Relaxed structures: Sb2Te3

Shear strain was applied to Sb2Te3 between [11-20] and [0001]. The strain is the decrease of the right angle between them, in hundredths of a radian. Only the atoms relaxed in the strained cells.

Sb2Te3 (R-3m), relaxed in BEEF-vdW (VASP):
{"group": "R-3m", "cell": {"a": 4.366, "c": 31.685}, "sites": [["Sb", "6c", 0, 0, 0.3969], ["Te", "3a", 0, 0, 0], ["Te", "6c", 0, 0, 0.2157]]}

Sb2Te3 (R-3m), relaxed in HSE06+D3(BJ) (our DFT code):
{"group": "R-3m", "cell": {"a": 4.208, "c": 29.758}, "sites": [["Sb", "6c", 0, 0, 0.3986], ["Te", "3a", 0, 0, 0], ["Te", "6c", 0, 0, 0.2113]]}

Sb2Te3 (R-3m), relaxed in LDA (SIESTA):
{"group": "R-3m", "cell": {"a": 4.296, "c": 29.567}, "sites": [["Sb", "6c", 0, 0, 0.3994], ["Te", "3a", 0, 0, 0], ["Te", "6c", 0, 0, 0.2095]]}

Sb2Te3 (R-3m), +1.2% shear strain between [11-20] and [0001], relaxed in r2SCAN+D3(BJ) (our DFT code):
{"group": "P-1", "cell": {"a": 4.28, "b": 4.28, "c": 10.584, "alpha": 89.66, "beta": 78.68, "gamma": 60.0}, "sites": [["Sb", "2i", 0.2101, 0.3929, 0.1914], ["Te", "1a", 0, 0, 0], ["Te", "2i", 0.4378, 0.7772, 0.3557]]}

Sb2Te3 (R-3m), +1.2% shear strain between [11-20] and [0001], relaxed in rVV10 (our DFT code):
{"group": "P-1", "cell": {"a": 4.393, "b": 4.393, "c": 10.497, "alpha": 89.67, "beta": 78.26, "gamma": 60.0}, "sites": [["Sb", "2i", 0.205, 0.3961, 0.1972], ["Te", "1a", 0, 0, 0], ["Te", "2i", 0.4296, 0.7821, 0.3654]]}

Sb2Te3 (R-3m), +1.2% shear strain between [11-20] and [0001], relaxed in BEEF-vdW (VASP):
{"group": "P-1", "cell": {"a": 4.366, "b": 4.366, "c": 10.835, "alpha": 89.66, "beta": 78.72, "gamma": 60.0}, "sites": [["Sb", "2i", 0.2109, 0.3924, 0.1906], ["Te", "1a", 0, 0, 0], ["Te", "2i", 0.4401, 0.7759, 0.3527]]}

Sb2Te3 (R-3m), +1.2% shear strain between [11-20] and [0001], relaxed in HSE06+D3(BJ) (our DFT code):
{"group": "P-1", "cell": {"a": 4.209, "b": 4.209, "c": 10.187, "alpha": 89.67, "beta": 78.42, "gamma": 60.0}, "sites": [["Sb", "2i", 0.2069, 0.3951, 0.1959], ["Te", "1a", 0, 0, 0], ["Te", "2i", 0.4289, 0.7822, 0.3659]]}

Sb2Te3 (R-3m), +1.2% shear strain between [11-20] and [0001], relaxed in LDA (SIESTA):
{"group": "P-1", "cell": {"a": 4.296, "b": 4.296, "c": 10.138, "alpha": 78.11, "beta": 89.67, "gamma": 60.0}, "sites": [["Sb", "2i", 0.3971, 0.2036, 0.1981], ["Te", "1a", 0, 0, 0], ["Te", "2i", 0.215, 0.5752, 0.6286]]}

Sb2Te3 (R-3m), +2.4% shear strain between [11-20] and [0001], relaxed in r2SCAN+D3(BJ) (our DFT code):
{"group": "P-1", "cell": {"a": 4.28, "b": 4.28, "c": 10.56, "alpha": 89.33, "beta": 78.99, "gamma": 60.0}, "sites": [["Sb", "2i", 0.2152, 0.3885, 0.1912], ["Te", "1a", 0, 0, 0], ["Te", "2i", 0.4466, 0.7691, 0.3555]]}

Sb2Te3 (R-3m), +2.4% shear strain between [11-20] and [0001], relaxed in rVV10 (our DFT code):
{"group": "P-1", "cell": {"a": 4.393, "b": 4.393, "c": 10.472, "alpha": 89.33, "beta": 78.58, "gamma": 60.0}, "sites": [["Sb", "2i", 0.2088, 0.393, 0.197], ["Te", "1a", 0, 0, 0], ["Te", "2i", 0.4369, 0.7757, 0.3652]]}

Sb2Te3 (R-3m), +2.4% shear strain between [11-20] and [0001], relaxed in BEEF-vdW (VASP):
{"group": "P-1", "cell": {"a": 4.366, "b": 4.366, "c": 10.81, "alpha": 89.33, "beta": 79.04, "gamma": 60.0}, "sites": [["Sb", "2i", 0.2157, 0.3882, 0.1905], ["Te", "1a", 0, 0, 0], ["Te", "2i", 0.4489, 0.7678, 0.3526]]}

Sb2Te3 (R-3m), +2.4% shear strain between [11-20] and [0001], relaxed in HSE06+D3(BJ) (our DFT code):
{"group": "P-1", "cell": {"a": 4.209, "b": 4.209, "c": 10.163, "alpha": 89.33, "beta": 78.73, "gamma": 60.0}, "sites": [["Sb", "2i", 0.2105, 0.3919, 0.1955], ["Te", "1a", 0, 0, 0], ["Te", "2i", 0.4378, 0.775, 0.3655]]}

Sb2Te3 (R-3m), +2.4% shear strain between [11-20] and [0001], relaxed in LDA (SIESTA):
{"group": "P-1", "cell": {"a": 4.296, "b": 4.296, "c": 10.114, "alpha": 78.42, "beta": 89.33, "gamma": 60.0}, "sites": [["Sb", "2i", 0.3943, 0.2071, 0.1979], ["Te", "1a", 0, 0, 0], ["Te", "2i", 0.2207, 0.5688, 0.629]]}

Sb2Te3 (R-3m), +3.6% shear strain between [11-20] and [0001], relaxed in r2SCAN+D3(BJ) (our DFT code):
{"group": "P-1", "cell": {"a": 4.28, "b": 4.28, "c": 10.535, "alpha": 88.99, "beta": 79.31, "gamma": 60.01}, "sites": [["Sb", "2i", 0.2204, 0.3843, 0.1909], ["Te", "1a", 0, 0, 0], ["Te", "2i", 0.4558, 0.761, 0.3552]]}

Sb2Te3 (R-3m), +3.6% shear strain between [11-20] and [0001], relaxed in rVV10 (our DFT code):
{"group": "P-1", "cell": {"a": 4.393, "b": 4.393, "c": 10.447, "alpha": 88.99, "beta": 78.89, "gamma": 60.01}, "sites": [["Sb", "2i", 0.213, 0.3899, 0.1967], ["Te", "1a", 0, 0, 0], ["Te", "2i", 0.4447, 0.7691, 0.3648]]}

Sb2Te3 (R-3m), +3.6% shear strain between [11-20] and [0001], relaxed in rev-vdW-DF2 (VASP):
{"group": "P-1", "cell": {"a": 4.32, "b": 4.32, "c": 10.337, "alpha": 88.99, "beta": 78.97, "gamma": 60.01}, "sites": [["Sb", "2i", 0.2144, 0.389, 0.1954], ["Te", "1a", 0, 0, 0], ["Te", "2i", 0.445, 0.7688, 0.3653]]}

Sb2Te3 (R-3m), +3.6% shear strain between [11-20] and [0001], relaxed in BEEF-vdW (VASP):
{"group": "P-1", "cell": {"a": 4.366, "b": 4.366, "c": 10.785, "alpha": 88.99, "beta": 79.35, "gamma": 60.01}, "sites": [["Sb", "2i", 0.2208, 0.384, 0.1902], ["Te", "1a", 0, 0, 0], ["Te", "2i", 0.4581, 0.7595, 0.3523]]}

Sb2Te3 (R-3m), +3.6% shear strain between [11-20] and [0001], relaxed in HSE06+D3(BJ) (our DFT code):
{"group": "P-1", "cell": {"a": 4.209, "b": 4.209, "c": 10.139, "alpha": 88.99, "beta": 79.05, "gamma": 60.01}, "sites": [["Sb", "2i", 0.2154, 0.3883, 0.1951], ["Te", "1a", 0, 0, 0], ["Te", "2i", 0.446, 0.7685, 0.365]]}

Sb2Te3 (R-3m), +3.6% shear strain between [11-20] and [0001], relaxed in LDA (SIESTA):
{"group": "P-1", "cell": {"a": 4.296, "b": 4.296, "c": 10.089, "alpha": 78.74, "beta": 88.99, "gamma": 60.01}, "sites": [["Sb", "2i", 0.3917, 0.2107, 0.1975], ["Te", "1a", 0, 0, 0], ["Te", "2i", 0.2264, 0.5618, 0.6295]]}
